Hexagonal BaNiCuSi from first principles

BaNiCuSi was built from SrNiCuSi (P63mc) by replacing Sr by Ba.

We optimised the atoms and lattice with plane-wave r2SCAN in our DFT code, keeping the symmetry. For comparison we relaxed it with PBEsol (our DFT code).

Computing times, on virtual CPUs of a shared AMD EPYC server
Method | k-points | One run
r2SCAN (our DFT code) | 10×10×4 | 98 s on 1 CPU
PBEsol (our DFT code) | 10×10×4 | 61 s on 1 CPU
MGGAC (VASP) | 10×10×4 | not given
revTPSS (VASP) | 10×10×4 | not given
HSE06 (our DFT code) | 8×8×3 | 97 s on 4 CPUs
One run is the wall time to compute the 8-atom cell from scratch, at fixed geometry with those k-points, plus any analysis of its bands, orbitals and charges, which differs between methods.

The properties listed below are for a state with no moment on Ni. The resistivity is only the part that phonons cause in a perfect, ordered crystal, by the Boltzmann equation with harmonic phonons and no thermal expansion. In tests, half of 74 compounds measured 1.1 to 2 times r2SCAN's value, or 1.2 to 2.1 times PBEsol's, in part from their defects. A quarter measured more, carbides often several times as much, and a few about a third less than was computed. The mean over directions is the inverse of the mean conductivity, and is near a polycrystal's value.

data_BaNiCuSi
_symmetry_space_group_name_H-M 'P63mc'
_symmetry_Int_Tables_number 186
_cell_length_a 4.095
_cell_length_b 4.095
_cell_length_c 11.252
_cell_angle_alpha 90
_cell_angle_beta 90
_cell_angle_gamma 120
loop_
_atom_site_label
_atom_site_fract_x
_atom_site_fract_y
_atom_site_fract_z
Si1 0 0 0.2606
Ni1 0.3333 0.6667 0.2802
Cu1 0.6667 0.3333 0.2214
Ba1 0.3333 0.6667 0.0004

Property | Method and value
Formation energy (eV/atom) | r2SCAN gives −0.364, PBEsol gives −0.374
Volume per atom (Å³) | r2SCAN gives 20.42, PBEsol gives 19.87
Resistivity from phonons at 300 K (mean over directions), in μΩ cm | r2SCAN gives 18.4, PBEsol gives 19.7
Bulk modulus (GPa) | PBEsol gives 73

It has no band gap in r2SCAN. It has none in HSE06 either.

At 0 K, r2SCAN finds no imaginary vibration in a supercell of 256 atoms.